Relaxed structures: ZrTiN2

Biaxial strain was applied to ZrTiN2 in the (0001) plane. Positive strain is tensile. Indices refer to the conventional cell of the ordered crystal (R-3m). On the cubic axes of the simpler crystal in which Ti and Zr aren't told apart, (0001) is of the type {111}. The atoms and the rest of the lattice relaxed, so that the only stress is the imposed one.

ZrTiN2 (R-3m), -1% biaxial strain in the (0001) plane, relaxed in LDA (VASP):
{"group": "R-3m", "cell": {"a": 3.057, "c": 15.209}, "sites": [["N", "6c", 0, 0, 0.2564], ["Ti", "3a", 0, 0, 0], ["Zr", "3b", 0, 0, 0.5]]}

ZrTiN2 (R-3m), +1% biaxial strain in the (0001) plane, relaxed in LDA (VASP):
{"group": "R-3m", "cell": {"a": 3.119, "c": 14.952}, "sites": [["N", "6c", 0, 0, 0.2556], ["Ti", "3a", 0, 0, 0], ["Zr", "3b", 0, 0, 0.5]]}

ZrTiN2 (R-3m), +2% biaxial strain in the (0001) plane, relaxed in LDA (VASP):
{"group": "R-3m", "cell": {"a": 3.15, "c": 14.829}, "sites": [["N", "6c", 0, 0, 0.2553], ["Ti", "3a", 0, 0, 0], ["Zr", "3b", 0, 0, 0.5]]}

ZrTiN2 (R-3m), +2% biaxial strain in the (0001) plane, other dimensions held, relaxed in LDA (VASP):
{"group": "R-3m", "cell": {"a": 3.15, "c": 15.079}, "sites": [["N", "6c", 0, 0, 0.2552], ["Ti", "3a", 0, 0, 0], ["Zr", "3b", 0, 0, 0.5]]}
